Relaxed structures: Co6HfZr2Si6

Biaxial strain was applied to Co6HfZr2Si6 in the (100) plane. Positive strain is tensile. Indices refer to the conventional cell of the ordered crystal (C2/m). On the tetragonal axes of the simpler crystal in which Zr and Hf aren't told apart, (100) is of the type {001}. The atoms and the rest of the lattice relaxed, so that the only stress is the imposed one.

Co6HfZr2Si6 (C2/m), +1% biaxial strain in the (100) plane, relaxed in PBE (VASP):
{"group": "C2/m", "cell": {"a": 10.288, "b": 3.775, "c": 11.325, "beta": 111.53}, "sites": [["Co", "4i", 0.2491, 0, 0.2491], ["Co", "4i", 0.2493, 0.5, 0.0827], ["Co", "4i", 0.2498, 0.5, 0.4164], ["Hf", "2a", 0, 0, 0], ["Si", "4i", 0.1221, 0.5, 0.2071], ["Si", "4i", 0.1223, 0.5, 0.8742], ["Si", "4i", 0.1228, 0.5, 0.5412], ["Zr", "4i", 0.0002, 0, 0.6669]]}

Co6HfZr2Si6 (C2/m), +2% biaxial strain in the (100) plane, relaxed in PBE (VASP):
{"group": "C2/m", "cell": {"a": 10.23, "b": 3.813, "c": 11.437, "beta": 111.89}, "sites": [["Co", "4i", 0.249, 0, 0.249], ["Co", "4i", 0.2492, 0.5, 0.0827], ["Co", "4i", 0.2498, 0.5, 0.4164], ["Hf", "2a", 0, 0, 0], ["Si", "4i", 0.123, 0.5, 0.2074], ["Si", "4i", 0.1232, 0.5, 0.8744], ["Si", "4i", 0.1237, 0.5, 0.5415], ["Zr", "4i", 0.0003, 0, 0.6669]]}

Co6HfZr2Si6 (C2/m), +3% biaxial strain in the (100) plane, relaxed in PBE (VASP):
{"group": "C2/m", "cell": {"a": 10.169, "b": 3.85, "c": 11.549, "beta": 112.25}, "sites": [["Co", "4i", 0.2489, 0, 0.249], ["Co", "4i", 0.2491, 0.5, 0.0827], ["Co", "4i", 0.2498, 0.5, 0.4164], ["Hf", "2a", 0, 0, 0], ["Si", "4i", 0.1239, 0.5, 0.2077], ["Si", "4i", 0.1242, 0.5, 0.8747], ["Si", "4i", 0.1247, 0.5, 0.5418], ["Zr", "4i", 0.0003, 0, 0.6669]]}

Co6HfZr2Si6 (C2/m), +3% biaxial strain in the (100) plane, relaxed in r2SCAN (VASP):
{"group": "C2/m", "cell": {"a": 10.11, "b": 3.824, "c": 11.472, "beta": 112.23}, "sites": [["Co", "4i", 0.249, 0, 0.2488], ["Co", "4i", 0.2493, 0.5, 0.0826], ["Co", "4i", 0.2497, 0.5, 0.4163], ["Hf", "2a", 0, 0, 0], ["Si", "4i", 0.1244, 0.5, 0.2076], ["Si", "4i", 0.1245, 0.5, 0.8751], ["Si", "4i", 0.1251, 0.5, 0.542], ["Zr", "4i", 0.0002, 0, 0.6671]]}

Co6HfZr2Si6 (C2/m), +3% biaxial strain in the (100) plane, other dimensions held, relaxed in PBE (VASP):
{"group": "C2/m", "cell": {"a": 10.385, "b": 3.85, "c": 11.549, "beta": 111.77}, "sites": [["Co", "4i", 0.2489, 0, 0.249], ["Co", "4i", 0.2492, 0.5, 0.0827], ["Co", "4i", 0.2497, 0.5, 0.4163], ["Hf", "2a", 0, 0, 0], ["Si", "4i", 0.1232, 0.5, 0.2074], ["Si", "4i", 0.1236, 0.5, 0.8745], ["Si", "4i", 0.1241, 0.5, 0.5416], ["Zr", "4i", 0.0003, 0, 0.6669]]}
